Hexagonal Ba3Eu2Hg5Sn from first principles

The starting structure is that of Ba5Ga5Sn (P-6m2), with the Ba on one of its sites replaced by Eu, and Ga replaced by Hg.

Method
VASP relaxed the atoms and the lattice in PBE+U, with PBE PAW potentials (Sn_d, Ba_sv_GW, Eu, Hg), a 520 eV cutoff, Gaussian smearing of 0.1 eV, U = 6 eV on Eu f and 5×5×2 k-points along the computed cell's own vectors. The spins are collinear and spin–orbit coupling is left out, so no moment has an orbital part. An atom's moment is the part within a sphere round it, so the atoms' moments needn't add up to the cell's. In a test, a search of spin orders like the one below ended with antiparallel spins for three in four known antiferromagnets, and with parallel ones for seven in eight ferromagnets.

Computing times, on virtual CPUs of a shared server
Method | k-points | Work | Runs | Total CPU time
PBE+U (VASP) | 5×5×2 | 1 cell of 11 atoms, relaxed | 8 | 26 h
A total includes any relaxation, mostly from another method's geometry, and further runs for band edges, spin states, other properties or references, whose cells and meshes can differ.

A machine-learned potential finds that the relaxed structure, once disturbed, distorts and gains about 63 meV per atom or more. The PBE+U formation energy is against the pure elements, each relaxed by the same method, and has no fitted corrections. In a test on known compounds, such values lay typically 0.05 eV per atom from measured enthalpies, and over 0.18 in one case of ten. It doesn't show whether the crystal is stable against other compounds.

Results
Property | Method and value
Net spin moment of the 11-atom cell | PBE+U gives 14.86 μB
Formation energy | PBE+U gives −0.417 eV/atom
Volume | PBE+U gives 34.72 Å³ per atom

In PBE+U the state given has parallel spins, and no gap or one of under 0.1 eV. Its spins started with sizes of 7 μB on Eu. The crystal was first relaxed from a start with parallel spins, and two other patterns of signs were then tried at that geometry. The first state is the one given. The nearest other had antiparallel spins that cancel, and lay 3 meV per atom of Eu above it. So small a difference leaves the true order open. The relaxation kept the symmetry of the atoms and their starting spins. Any distortions of under 0.02 Å were then averaged out.

Structure
The crystal is hexagonal, P-6m2 (No. 187), with a = 6.154 Å, c = 11.643 Å. These and the sites are of the conventional cell, and the computed one has 11 atoms.

Element | Site | Position | Spin moment in PBE+U (μB)
Sn | 1e | 2/3, 1/3, 0 | −0.04
Ba | 2i | 2/3, 1/3, 0.3251 | 0.01
Ba | 1a | 0, 0, 0 | 0.01
Eu | 2h | 1/3, 2/3, 0.1790 | 6.79
Hg | 3k | 0.1723, 0.3445, 1/2 | 0.01
Hg | 2g | 0, 0, 0.2806 | 0.02